Relaxed structures: Bi3Se4

In a sheet of Bi3Se4, every Se atom was replaced by N, O or P. Each began in the structure of Bi3Se4, and the atoms and the in-plane lattice relaxed within its symmetry.

A sheet of Bi3N4, relaxed in LDA (VASP):
7
Lattice="-3.4851 0 0 1.7425 -3.0182 0 0 0 21.3454" pbc="T T F"
N 0 0 6.697
Bi -1.743 -1.006 7.627
N 0 -2.012 9.379
Bi 0 0 10.673
N -1.743 -1.006 11.967
Bi 0 -2.012 13.719
N 0 0 14.649

A sheet of Bi3O4, unstable to distortion according to a learned potential, relaxed in LDA (VASP):
7
Lattice="-3.6463 0 0 1.8231 -3.1578 0 0 0 21.1862" pbc="T T F"
O 0 0 6.813
Bi -1.823 -1.053 7.629
O 0 -2.105 9.324
Bi 0 0 10.593
O -1.823 -1.053 11.863
Bi 0 -2.105 13.557
O 0 0 14.373

A sheet of Bi3P4, relaxed in LDA (VASP):
7
Lattice="-3.8898 0 0 1.9449 -3.3686 0 0 0 22.4914" pbc="T T F"
P 0 0 6.163
Bi -1.945 -1.123 7.624
P 0 -2.246 9.582
Bi 0 0 11.246
P -1.945 -1.123 12.909
Bi 0 -2.246 14.868
P 0 0 16.329

A sheet of Bi3P4, held on the lattice of Bi3Se4, relaxed in LDA (VASP):
7
Lattice="-4.2532 0 0 2.1266 -3.6834 0 0 0 22.8809" pbc="T T F"
P 0 0 7.014
Bi -2.127 -1.228 8.25
P 0 -2.456 10.002
Bi 0 0 11.44
P -2.127 -1.228 12.879
Bi 0 -2.456 14.631
P 0 0 15.867
